Relaxed structures: Y2BiSbO8

One point defect at a time was put into Y2BiSbO8: O vacancy (next to 1 Sb and 2 Y); Bi-on-Y antisite. The perfect cell has 24 atoms. Its lattice was held, and the atoms relaxed.

Y2BiSbO8 (Cmmm), relaxed in PBEsol (our DFT code):
{"group": "Cmmm", "cell": {"a": 6.9, "b": 7.214, "c": 6.65}, "sites": [["Bi", "2b", 0, 0.5, 0], ["O", "4g", 0.204, 0, 0], ["O", "4h", 0.2161, 0, 0.5], ["O", "8n", 0, 0.3168, 0.2625], ["Sb", "2c", 0, 0.5, 0.5], ["Y", "4k", 0, 0, 0.2554]]}

Y2BiSbO8 (Cmmm), relaxed in LDA (CP2K):
{"group": "Cmmm", "cell": {"a": 6.852, "b": 7.149, "c": 6.654}, "sites": [["Bi", "2b", 0, 0.5, 0], ["O", "4g", 0.2011, 0, 0], ["O", "4h", 0.213, 0, 0.5], ["O", "8n", 0, 0.3151, 0.2618], ["Sb", "2c", 0, 0.5, 0.5], ["Y", "4k", 0, 0, 0.255]]}

A neutral O vacancy (next to 1 Sb and 2 Y) in Y2BiSbO8 (Cmmm), 24-atom cell, relaxed in PBEsol (our DFT code):
23
Lattice="6.9001 0 0 0 -7.2139 0 3.4501 3.607 -6.6499" pbc="T T T"
O 9.073 -3.635 -6.556
O 8.25 -0.336 -6.596
Bi 10.316 -0.181 -6.628
Y 3.587 -3.707 -5.081
O 3.367 1.251 -5.028
O 3.558 -1.398 -4.882
Y 6.856 0.047 -4.885
O 6.825 2.311 -4.744
O 6.447 -2.29 -4.428
Sb 3.436 0.056 -3.364
O 5.383 0.136 -3.356
Sb 7.169 -3.679 -3.287
O 2.144 -3.392 -3.347
O 8.381 -0.087 -3.332
O 3.494 -5.572 -2.161
O 6.95 -5.029 -1.796
O 3.595 -1.181 -1.796
O 6.62 -2.489 -1.714
Y 6.816 -0.186 -1.693
Y 3.467 -3.393 -1.602
Bi 3.454 -6.785 -0.078
O 2.056 -3.649 -0.053
O 1.389 -0.182 -0.129

A neutral O vacancy (next to 1 Sb and 2 Y) in Y2BiSbO8 (Cmmm), 24-atom cell, relaxed in r2SCAN (VASP):
23
Lattice="6.9166 0 0 0 -7.2233 0 3.4583 3.6117 -6.6566" pbc="T T T"
O 9.094 -3.648 -6.561
O 8.281 -0.317 -6.61
Bi 10.34 -0.178 -6.633
Y 3.602 -3.714 -5.077
O 3.383 1.244 -5.033
O 3.561 -1.387 -4.884
Y 6.871 0.039 -4.889
O 6.843 2.309 -4.733
O 6.445 -2.308 -4.409
O 2.131 -3.392 -3.351
Sb 3.448 0.061 -3.375
O 5.387 0.131 -3.36
Sb 7.18 -3.689 -3.284
O 8.417 -0.085 -3.34
O 3.504 -5.574 -2.188
O 6.968 -5.029 -1.796
O 3.6 -1.167 -1.807
O 6.657 -2.5 -1.71
Y 6.837 -0.188 -1.696
Y 3.467 -3.387 -1.61
Bi 3.465 -6.794 -0.088
O 2.047 -3.663 -0.052
O 1.401 -0.191 -0.126

A neutral Bi-on-Y antisite in Y2BiSbO8 (Cmmm), 24-atom cell, relaxed in PBEsol (our DFT code):
24
Lattice="6.9001 0 0 0 -7.2139 0 3.4501 3.607 -6.6499" pbc="T T T"
O 5.498 0 -6.644
O 8.302 0 -6.644
Y 6.9 0 -4.952
Bi 3.45 -3.607 -4.937
O 6.9 -2.29 -4.891
O 3.45 -1.305 -4.915
O 3.45 1.305 -4.915
O 6.9 2.29 -4.891
O 1.943 -3.607 -3.276
O 4.957 -3.607 -3.276
Sb 6.9 -3.607 -3.332
Sb 3.45 0 -3.314
O 5.412 0 -3.325
O 8.388 0 -3.325
O 3.45 -5.882 -1.78
O 3.45 -1.332 -1.78
O 6.9 -4.931 -1.748
Y 3.45 -3.607 -1.674
O 6.9 -2.283 -1.748
Y 6.9 0 -1.721
Bi 6.9 -3.607 -0.025
O 1.419 0 -0.01
Bi 3.45 0 -0.015
O 5.481 0 -0.01

A neutral Bi-on-Y antisite in Y2BiSbO8 (Cmmm), 24-atom cell, relaxed in r2SCAN (VASP):
24
Lattice="6.9166 0 0 0 -7.2233 0 3.4583 3.6117 -6.6566" pbc="T T T"
O 5.5 0 -6.651
O 8.333 0 -6.651
Y 6.917 0 -4.953
Bi 3.458 -3.612 -4.941
O 6.917 -2.302 -4.889
O 3.458 -1.296 -4.912
O 3.458 1.296 -4.912
O 6.917 2.302 -4.889
O 1.936 -3.612 -3.279
O 4.981 -3.612 -3.279
Sb 6.917 -3.612 -3.331
Sb 3.458 0 -3.32
O 5.412 0 -3.33
O 8.421 0 -3.33
O 3.458 -5.897 -1.788
O 6.917 -4.93 -1.751
O 6.917 -2.294 -1.751
O 3.458 -1.326 -1.788
Y 3.458 -3.612 -1.683
Y 6.917 0 -1.724
Bi 6.917 -3.612 -0.021
O 1.436 0 -0.017
Bi 3.458 0 -0.016
O 5.48 0 -0.017

A neutral Bi-on-Y antisite in Y2BiSbO8 (Cmmm), 24-atom cell, relaxed in LDA (CP2K):
24
Lattice="6.8522 0 0 0 -7.1491 0 3.4261 3.5745 -6.6545" pbc="T T T"
O 5.481 0 -6.647
O 8.223 0 -6.647
Y 6.852 0 -4.958
Bi 3.426 -3.575 -4.943
O 6.852 -2.256 -4.898
O 3.426 -1.301 -4.922
O 3.426 1.301 -4.922
O 6.852 2.256 -4.898
O 1.951 -3.575 -3.274
O 4.901 -3.575 -3.274
Sb 6.852 -3.575 -3.337
Sb 3.426 0 -3.312
O 5.396 0 -3.328
O 8.309 0 -3.328
O 3.426 -5.817 -1.776
O 6.852 -4.899 -1.751
O 6.852 -2.25 -1.751
O 3.426 -1.332 -1.776
Y 3.426 -3.575 -1.666
Y 6.852 0 -1.726
Bi 6.852 -3.575 -0.031
O 1.385 0 -0.011
Bi 3.426 0 -0.011
O 5.467 0 -0.011
